Orthorhombic Hf2Ru2SiGe3 from first principles

This crystal was derived from ZrNiSi2 (Cmcm) by replacing Zr by Hf, then replacing 75% of the Si by Ge in an ordered pattern, then replacing Ni by Ru.

How was it computed?
The geometry is from r2SCAN (our DFT code, 500 eV cutoff) under symmetry constraints. Values from the hybrid HSE06 (our DFT code), PBEsol (our DFT code) and the machine-learned potential PET-OMat-S follow a separate relaxation.

Computing times, on virtual CPUs of a shared AMD EPYC server
Method | k-points | One run
r2SCAN (our DFT code) | 10×9×10 | 3.8 min on 1 CPU
PBEsol (our DFT code) | 10×9×10 | 3.7 min on 1 CPU
mBEEF (VASP) | 10×9×10 | not given
r2SCAN+rVV10 (our DFT code) | 10×9×10 | 2.1 min on 1 CPU
HSE12s+SOC (our DFT code) | 8×7×8 | 9.6 min on 16 CPUs
HSE06 (our DFT code) | 8×7×8 | 96 s on 8 CPUs
PET-OMat-S | n/a | under 1 s on 1 CPU
One run is the wall time to compute the 8-atom cell from scratch, at fixed geometry with those k-points, plus any analysis of its bands, orbitals and charges, which differs between methods.

The cell's proportions changed by 29% as it relaxed. HSE06 tends to make a metal's bands too wide and its moments too large, so a GGA is often nearer to measurement. The density of states is a broadened average over interpolated bands, and can be 20% or more from the value at the Fermi level itself.

Where are the atoms?
The crystal is orthorhombic (Amm2). Its primitive cell in POSCAR format:
Hf2Ru2SiGe3
1.0
3.1225 -0.0001 0
0 0 4.4506
-1.5615 -9.2257 0
Ge Si Ru Hf
3 1 2 2
Direct
0.532 0.75 0.064
0.2679 0.75 0.5359
0.7327 0.25 0.4655
0.4663 0.25 0.9327
0.6622 0.75 0.3244
0.3402 0.25 0.6805
0.9066 0.75 0.8131
0.092 0.25 0.184

What does the calculation predict?
Property | Method and value
Formation energy (eV/atom) | r2SCAN gives −0.427, HSE06 gives −0.530, PBEsol gives −0.490, PET-OMat-S gives −0.414
Volume per atom (Å³) | r2SCAN gives 16.03, HSE06 gives 15.92, PBEsol gives 15.77, PET-OMat-S gives 16.29
Bulk modulus (GPa) | PET-OMat-S gives 153
Density of states at E_F (states/eV per atom) | r2SCAN gives 0.29, HSE06 gives 0.26, PBEsol gives 0.31

It has no band gap in r2SCAN, and the states at the Fermi level are mainly Hf d and Ru d. It has none in HSE12s+SOC or HSE06 either.

What is known of its stability?
At 0 K, PET-OMat-S finds it unstable, with imaginary vibration in a supercell of 64 atoms (down to 52i cm⁻¹).